Monoclinic Ag2CuSiSTe3 from first principles

This crystal was built from Ag2HgGeSTe3 (Cm) by replacing Ge by Si, then replacing Hg by Cu.

How was it computed?
The geometry is from r2SCAN (VASP, 500 eV cutoff) under symmetry constraints. Single-point runs followed with the hybrid HSE06 (VASP). Values from PBEsol (VASP) and the machine-learned potential PET-MAD-S 1.6 follow a separate relaxation.

Computing times, on virtual CPUs of a shared Intel Xeon server
Method | k-points | One run
r2SCAN (VASP) | 7×7×6 | 3.7 min on 12 CPUs
PBEsol (VASP) | 7×7×6 | 4.4 min on 2 CPUs
HSE06 (VASP) | 6×6×6 | 29 min on 16 CPUs
PET-MAD-S 1.6 | n/a | under 1 s on 1 CPU
One run is the wall time to compute the 8-atom cell from scratch, at fixed geometry with those k-points, plus any analysis of its bands, orbitals and charges, which differs between methods. HSE06 (VASP) takes its exact exchange from every second k-point along each axis.

The cell's proportions changed by 24% as it relaxed. The formation energy's elemental references include the S8 molecule. HSE06 tends to make a metal's bands too wide and its moments too large, so a GGA is often nearer to measurement. The density of states is a broadened average over interpolated bands, and can be 20% or more from the value at the Fermi level itself.

What does the calculation predict?
Formation energy (eV/atom): r2SCAN gives −0.172, PBEsol gives −0.102, PET-MAD-S 1.6 gives −0.182
Volume per atom (Å³): r2SCAN gives 26.17, PBEsol gives 25.36, PET-MAD-S 1.6 gives 26.33
Bulk modulus (GPa): PET-MAD-S 1.6 gives 52
Density of states at E_F (states/eV per atom): r2SCAN gives 0.41, HSE06 gives 0.22, PBEsol gives 0.38

It has no band gap in r2SCAN. It has none in HSE06 either.

What is known of its stability?
At 0 K, PET-MAD-S 1.6 finds no imaginary vibration in a supercell of 64 atoms.

Where are the atoms?
The crystal is monoclinic (Cm). Its primitive cell in POSCAR format:
Ag2CuSiSTe3
1.0
3.8958 -4.1965 -0.0189
3.8958 4.1965 -0.0189
-3.8047 0 6.4211
S Si Ag Te Cu
1 1 2 3 1
Direct
0.8413 0.8413 0.7247
0.9704 0.9704 0.5317
0.7465 0.1868 0.9939
0.1868 0.7465 0.9939
0.3465 0.3465 0.7638
0.1194 0.6202 0.2995
0.6202 0.1194 0.2995
0.5008 0.5008 0.5327